Relaxed structures: Ni12AlSi3

A uniaxial stress strained Ni12AlSi3 along [001]. Positive strain is tensile. Indices refer to the conventional cell of the ordered crystal (P4/mmm). The atoms and the rest of the lattice relaxed, so that the only stress is the imposed one.

Ni12AlSi3 (P4/mmm), +1.5% uniaxial strain along [001], relaxed in r2SCAN:
{"group": "P4/mmm", "cell": {"a": 3.461, "c": 14.13}, "sites": [["Al", "1c", 0.5, 0.5, 0], ["Ni", "1a", 0, 0, 0], ["Ni", "1b", 0, 0, 0.5], ["Ni", "2g", 0, 0, 0.2534], ["Ni", "4i", 0, 0.5, 0.1297], ["Ni", "4i", 0, 0.5, 0.3763], ["Si", "1d", 0.5, 0.5, 0.5], ["Si", "2h", 0.5, 0.5, 0.2503]]}

Ni12AlSi3 (P4/mmm), +1.5% uniaxial strain along [001], relaxed in PBEsol:
{"group": "P4/mmm", "cell": {"a": 3.457, "c": 14.115}, "sites": [["Al", "1c", 0.5, 0.5, 0], ["Ni", "1a", 0, 0, 0], ["Ni", "1b", 0, 0, 0.5], ["Ni", "2g", 0, 0, 0.2533], ["Ni", "4i", 0, 0.5, 0.1296], ["Ni", "4i", 0, 0.5, 0.3763], ["Si", "1d", 0.5, 0.5, 0.5], ["Si", "2h", 0.5, 0.5, 0.2503]]}

Ni12AlSi3 (P4/mmm), +1.5% uniaxial strain along [001], relaxed in HSE06:
{"group": "P4/mmm", "cell": {"a": 3.454, "c": 14.145}, "sites": [["Al", "1c", 0.5, 0.5, 0], ["Ni", "1a", 0, 0, 0], ["Ni", "1b", 0, 0, 0.5], ["Ni", "2g", 0, 0, 0.2538], ["Ni", "4i", 0, 0.5, 0.13], ["Ni", "4i", 0, 0.5, 0.3765], ["Si", "1d", 0.5, 0.5, 0.5], ["Si", "2h", 0.5, 0.5, 0.2505]]}

Ni12AlSi3 (P4/mmm), +3% uniaxial strain along [001], relaxed in r2SCAN:
{"group": "P4/mmm", "cell": {"a": 3.445, "c": 14.339}, "sites": [["Al", "1c", 0.5, 0.5, 0], ["Ni", "1a", 0, 0, 0], ["Ni", "1b", 0, 0, 0.5], ["Ni", "2g", 0, 0, 0.2535], ["Ni", "4i", 0, 0.5, 0.1297], ["Ni", "4i", 0, 0.5, 0.3764], ["Si", "1d", 0.5, 0.5, 0.5], ["Si", "2h", 0.5, 0.5, 0.2503]]}

Ni12AlSi3 (P4/mmm), +3% uniaxial strain along [001], relaxed in PBEsol:
{"group": "P4/mmm", "cell": {"a": 3.441, "c": 14.323}, "sites": [["Al", "1c", 0.5, 0.5, 0], ["Ni", "1a", 0, 0, 0], ["Ni", "1b", 0, 0, 0.5], ["Ni", "2g", 0, 0, 0.2535], ["Ni", "4i", 0, 0.5, 0.1296], ["Ni", "4i", 0, 0.5, 0.3763], ["Si", "1d", 0.5, 0.5, 0.5], ["Si", "2h", 0.5, 0.5, 0.2504]]}

Ni12AlSi3 (P4/mmm), +3% uniaxial strain along [001], relaxed in HSE06:
{"group": "P4/mmm", "cell": {"a": 3.437, "c": 14.354}, "sites": [["Al", "1c", 0.5, 0.5, 0], ["Ni", "1a", 0, 0, 0], ["Ni", "1b", 0, 0, 0.5], ["Ni", "2g", 0, 0, 0.2538], ["Ni", "4i", 0, 0.5, 0.1301], ["Ni", "4i", 0, 0.5, 0.3765], ["Si", "1d", 0.5, 0.5, 0.5], ["Si", "2h", 0.5, 0.5, 0.2504]]}

Ni12AlSi3 (P4/mmm), +4.5% uniaxial strain along [001], relaxed in r2SCAN:
{"group": "P4/mmm", "cell": {"a": 3.43, "c": 14.548}, "sites": [["Al", "1c", 0.5, 0.5, 0], ["Ni", "1a", 0, 0, 0], ["Ni", "1b", 0, 0, 0.5], ["Ni", "2g", 0, 0, 0.2536], ["Ni", "4i", 0, 0.5, 0.1298], ["Ni", "4i", 0, 0.5, 0.3765], ["Si", "1d", 0.5, 0.5, 0.5], ["Si", "2h", 0.5, 0.5, 0.2504]]}

Ni12AlSi3 (P4/mmm), +4.5% uniaxial strain along [001], relaxed in PBEsol:
{"group": "P4/mmm", "cell": {"a": 3.426, "c": 14.532}, "sites": [["Al", "1c", 0.5, 0.5, 0], ["Ni", "1a", 0, 0, 0], ["Ni", "1b", 0, 0, 0.5], ["Ni", "2g", 0, 0, 0.2536], ["Ni", "4i", 0, 0.5, 0.1297], ["Ni", "4i", 0, 0.5, 0.3764], ["Si", "1d", 0.5, 0.5, 0.5], ["Si", "2h", 0.5, 0.5, 0.2505]]}

Ni12AlSi3 (P4/mmm), +4.5% uniaxial strain along [001], relaxed in HSE06:
{"group": "P4/mmm", "cell": {"a": 3.422, "c": 14.563}, "sites": [["Al", "1c", 0.5, 0.5, 0], ["Ni", "1a", 0, 0, 0], ["Ni", "1b", 0, 0, 0.5], ["Ni", "2g", 0, 0, 0.2539], ["Ni", "4i", 0, 0.5, 0.1302], ["Ni", "4i", 0, 0.5, 0.3766], ["Si", "1d", 0.5, 0.5, 0.5], ["Si", "2h", 0.5, 0.5, 0.2505]]}

Ni12AlSi3 (P4/mmm), +4.5% uniaxial strain along [001], other dimensions held, relaxed in r2SCAN:
{"group": "P4/mmm", "cell": {"a": 3.478, "c": 14.548}, "sites": [["Al", "1c", 0.5, 0.5, 0], ["Ni", "1a", 0, 0, 0], ["Ni", "1b", 0, 0, 0.5], ["Ni", "2g", 0, 0, 0.2538], ["Ni", "4i", 0, 0.5, 0.1302], ["Ni", "4i", 0, 0.5, 0.3765], ["Si", "1d", 0.5, 0.5, 0.5], ["Si", "2h", 0.5, 0.5, 0.2504]]}

Ni12AlSi3 (P4/mmm), +4.5% uniaxial strain along [001], other dimensions held, relaxed in PBEsol:
{"group": "P4/mmm", "cell": {"a": 3.475, "c": 14.532}, "sites": [["Al", "1c", 0.5, 0.5, 0], ["Ni", "1a", 0, 0, 0], ["Ni", "1b", 0, 0, 0.5], ["Ni", "2g", 0, 0, 0.2538], ["Ni", "4i", 0, 0.5, 0.1301], ["Ni", "4i", 0, 0.5, 0.3765], ["Si", "1d", 0.5, 0.5, 0.5], ["Si", "2h", 0.5, 0.5, 0.2504]]}

Ni12AlSi3 (P4/mmm), +4.5% uniaxial strain along [001], other dimensions held, relaxed in HSE06:
{"group": "P4/mmm", "cell": {"a": 3.473, "c": 14.563}, "sites": [["Al", "1c", 0.5, 0.5, 0], ["Ni", "1a", 0, 0, 0], ["Ni", "1b", 0, 0, 0.5], ["Ni", "2g", 0, 0, 0.2542], ["Ni", "4i", 0, 0.5, 0.1306], ["Ni", "4i", 0, 0.5, 0.3767], ["Si", "1d", 0.5, 0.5, 0.5], ["Si", "2h", 0.5, 0.5, 0.2504]]}
